Relaxed structures: Na2O

In Na2O, a fraction x of the Na atoms was replaced by Li. Every composition used one cell of 12 atoms with 8 of these sites, and the atoms and the lattice relaxed.

Na3LiO2 (Pn-3m), unstable to distortion according to a learned potential, relaxed in LDA (Quantum ESPRESSO):
{"group": "Pn-3m", "origin": 2, "cell": {"a": 5.266}, "sites": [["Li", "2a", 0.25, 0.25, 0.25], ["Na", "6d", 0.25, 0.25, 0.75], ["O", "4c", 0, 0, 0.5]]}

NaLiO (F-43m), relaxed in LDA (Quantum ESPRESSO):
{"group": "F-43m", "cell": {"a": 5.072}, "sites": [["Li", "4c", 0.25, 0.25, 0.25], ["Na", "4d", 0.25, 0.25, 0.75], ["O", "4a", 0, 0, 0]]}

NaLiO (F-43m), relaxed in r2SCAN (GPAW):
{"group": "F-43m", "cell": {"a": 5.165}, "sites": [["Li", "4c", 0.25, 0.25, 0.25], ["Na", "4d", 0.25, 0.25, 0.75], ["O", "4a", 0, 0, 0]]}

NaLi7O4 (P-43m), relaxed in PBEsol (VASP):
{"group": "P-43m", "cell": {"a": 4.739}, "sites": [["Li", "1b", 0.5, 0.5, 0.5], ["Li", "3c", 0, 0.5, 0.5], ["Li", "3d", 0, 0, 0.5], ["Na", "1a", 0, 0, 0], ["O", "4e", 0.2619, 0.2619, 0.2619]]}

NaLi7O4 (P-43m), relaxed in LDA (Quantum ESPRESSO):
{"group": "P-43m", "cell": {"a": 4.655}, "sites": [["Li", "1b", 0.5, 0.5, 0.5], ["Li", "3c", 0, 0.5, 0.5], ["Li", "3d", 0, 0, 0.5], ["Na", "1a", 0, 0, 0], ["O", "4e", 0.2625, 0.2625, 0.2625]]}
